Relaxed structures: SnGe3Te4

In SnGe3Te4, every Te atom was replaced by S or Se. Each began in the structure of SnGe3Te4, and the atoms and the lattice relaxed within its symmetry.

SnGe3Te4 (Cmmm), unstable to distortion according to a learned potential, relaxed in PBEsol (Quantum ESPRESSO):
{"group": "Cmmm", "cell": {"a": 8.492, "b": 11.994, "c": 4.233}, "sites": [["Ge", "2d", 0, 0, 0.5], ["Ge", "4e", 0.25, 0.25, 0], ["Sn", "2c", 0, 0.5, 0.5], ["Te", "4g", 0.2379, 0, 0], ["Te", "4j", 0, 0.2441, 0.5]]}

SnGe3S4 (Cmmm), unstable to distortion according to a learned potential, relaxed in PBEsol (Quantum ESPRESSO):
{"group": "Cmmm", "cell": {"a": 7.706, "b": 10.875, "c": 3.838}, "sites": [["Ge", "2d", 0, 0, 0.5], ["Ge", "4e", 0.25, 0.25, 0], ["S", "4g", 0.2371, 0, 0], ["S", "4j", 0, 0.2436, 0.5], ["Sn", "2c", 0, 0.5, 0.5]]}

SnGe3Se4 (Cmmm), unstable to distortion according to a learned potential, relaxed in PBEsol (Quantum ESPRESSO):
{"group": "Cmmm", "cell": {"a": 8.018, "b": 11.319, "c": 3.991}, "sites": [["Ge", "2d", 0, 0, 0.5], ["Ge", "4e", 0.25, 0.25, 0], ["Se", "4g", 0.2376, 0, 0], ["Se", "4j", 0, 0.2439, 0.5], ["Sn", "2c", 0, 0.5, 0.5]]}
